Relaxed structures: BaCl2

Films of BaCl2 with (010) faces were cut to different thicknesses. Each has the bulk's composition, and bare surfaces. The in-plane lattice was held at the bulk's, and all atoms relaxed.

The (010) surface of BaCl2 (Pnma), 4.7 Å film, relaxed in PBEsol (GPAW):
12
Lattice="9.3591 0 0 0 7.7726 0 0 0 15.3373" pbc="T T F"
Cl 1.046 3.103 6.135
Cl 3.633 6.989 6.135
Cl 5.996 3.282 6.308
Cl 8.043 7.169 6.308
Ba 3.53 1.938 7.428
Ba 1.149 5.824 7.428
Ba 8.21 1.948 7.91
Ba 5.829 5.835 7.91
Cl 1.316 0.604 9.029
Cl 3.363 4.49 9.029
Cl 5.726 0.784 9.203
Cl 8.313 4.67 9.203

The (010) surface of BaCl2 (Pnma), 7.0 Å film, relaxed in PBEsol (GPAW):
18
Lattice="9.3591 0 0 0 7.7726 0 0 0 17.6746" pbc="T T F"
Cl 1.052 3.097 5.681
Cl 3.628 6.983 5.681
Ba 3.638 2.025 6.59
Ba 1.041 5.912 6.59
Cl 6.272 3.422 6.791
Cl 7.767 7.308 6.791
Cl 1.588 0.451 8.837
Cl 5.102 0.745 8.837
Ba 8.038 1.773 8.837
Cl 3.092 4.337 8.837
Cl 8.937 4.632 8.837
Ba 6.001 5.659 8.837
Cl 6.272 3.422 10.883
Cl 7.767 7.308 10.883
Ba 3.638 2.025 11.084
Ba 1.041 5.912 11.084
Cl 1.052 3.097 11.994
Cl 3.628 6.983 11.994

The (010) surface of BaCl2 (Pnma), 9.3 Å film, relaxed in PBEsol (GPAW):
24
Lattice="9.3591 0 0 0 7.7726 0 0 0 20.012" pbc="T T F"
Cl 0.851 2.928 6.047
Cl 3.829 6.814 6.047
Cl 6.23 3.52 6.609
Cl 7.808 7.406 6.609
Ba 3.633 1.97 6.793
Ba 1.047 5.856 6.793
Ba 8.316 2 8.469
Ba 5.723 5.886 8.469
Cl 1.645 0.348 8.753
Cl 3.035 4.234 8.753
Cl 5.391 1.12 9.013
Cl 8.648 5.006 9.013
Cl 0.711 2.767 10.999
Cl 3.968 6.653 10.999
Cl 6.324 3.538 11.259
Cl 7.715 7.424 11.259
Ba 3.636 1.886 11.543
Ba 1.043 5.773 11.543
Ba 8.313 1.916 13.219
Ba 5.726 5.803 13.219
Cl 1.551 0.367 13.403
Cl 3.129 4.253 13.403
Cl 5.53 0.958 13.965
Cl 8.508 4.845 13.965
